Relaxed structures: Ge3N4

Shear strain was applied to Ge3N4 between [1-100] and [11-20]. The strain is the decrease of the right angle between them, in hundredths of a radian. Only the atoms relaxed in the strained cells.

Ge3N4 (P63/m), +1.2% shear strain between [1-100] and [11-20], relaxed in r2SCAN:
{"group": "P2_1/m", "cell": {"a": 8.002, "b": 3.08, "c": 8.044, "beta": 119.48}, "sites": [["Ge", "2e", 0.1722, 0.75, 0.4089], ["Ge", "2e", 0.2332, 0.75, 0.8294], ["Ge", "2e", 0.4061, 0.25, 0.2349], ["N", "2e", 0.0286, 0.25, 0.3324], ["N", "2e", 0.3005, 0.25, 0.9726], ["N", "2e", 0.3314, 0.75, 0.3041], ["N", "2e", 0.3334, 0.75, 0.668]]}

Ge3N4 (P63/m), +1.2% shear strain between [1-100] and [11-20], relaxed in PBEsol:
{"group": "P2_1/m", "cell": {"a": 8.015, "b": 3.085, "c": 8.057, "beta": 119.48}, "sites": [["Ge", "2e", 0.1703, 0.75, 0.4093], ["Ge", "2e", 0.2354, 0.75, 0.8313], ["Ge", "2e", 0.4063, 0.25, 0.237], ["N", "2e", 0.0267, 0.25, 0.3323], ["N", "2e", 0.3022, 0.25, 0.9746], ["N", "2e", 0.3311, 0.75, 0.3058], ["N", "2e", 0.3334, 0.75, 0.668]]}

Ge3N4 (P63/m), +2.4% shear strain between [1-100] and [11-20], relaxed in r2SCAN:
{"group": "P2_1/m", "cell": {"a": 7.96, "b": 3.08, "c": 8.044, "beta": 118.97}, "sites": [["Ge", "2e", 0.173, 0.75, 0.4115], ["Ge", "2e", 0.2314, 0.75, 0.8301], ["Ge", "2e", 0.4058, 0.25, 0.2347], ["N", "2e", 0.0295, 0.25, 0.3343], ["N", "2e", 0.2981, 0.25, 0.973], ["N", "2e", 0.3322, 0.75, 0.3053], ["N", "2e", 0.3334, 0.75, 0.6693]]}

Ge3N4 (P63/m), +2.4% shear strain between [1-100] and [11-20], relaxed in PBEsol:
{"group": "P2_1/m", "cell": {"a": 7.973, "b": 3.085, "c": 8.057, "beta": 118.97}, "sites": [["Ge", "2e", 0.1711, 0.75, 0.412], ["Ge", "2e", 0.2335, 0.75, 0.8319], ["Ge", "2e", 0.4059, 0.25, 0.2368], ["N", "2e", 0.0275, 0.25, 0.3343], ["N", "2e", 0.2996, 0.25, 0.9749], ["N", "2e", 0.3318, 0.75, 0.307], ["N", "2e", 0.3335, 0.75, 0.6694]]}

Ge3N4 (P63/m), +3.6% shear strain between [1-100] and [11-20], relaxed in r2SCAN:
{"group": "P2_1/m", "cell": {"a": 7.919, "b": 3.08, "c": 8.045, "beta": 118.44}, "sites": [["Ge", "2e", 0.1738, 0.75, 0.4141], ["Ge", "2e", 0.2296, 0.75, 0.8307], ["Ge", "2e", 0.4055, 0.25, 0.2345], ["N", "2e", 0.0303, 0.25, 0.336], ["N", "2e", 0.2957, 0.25, 0.9734], ["N", "2e", 0.3329, 0.75, 0.3064], ["N", "2e", 0.3334, 0.75, 0.6705]]}

Ge3N4 (P63/m), +3.6% shear strain between [1-100] and [11-20], relaxed in PBEsol:
{"group": "P2_1/m", "cell": {"a": 7.931, "b": 3.085, "c": 8.058, "beta": 118.44}, "sites": [["Ge", "2e", 0.1719, 0.75, 0.4147], ["Ge", "2e", 0.2316, 0.75, 0.8325], ["Ge", "2e", 0.4055, 0.25, 0.2365], ["N", "2e", 0.0283, 0.25, 0.3362], ["N", "2e", 0.2971, 0.25, 0.9752], ["N", "2e", 0.3325, 0.75, 0.3081], ["N", "2e", 0.3336, 0.75, 0.6708]]}
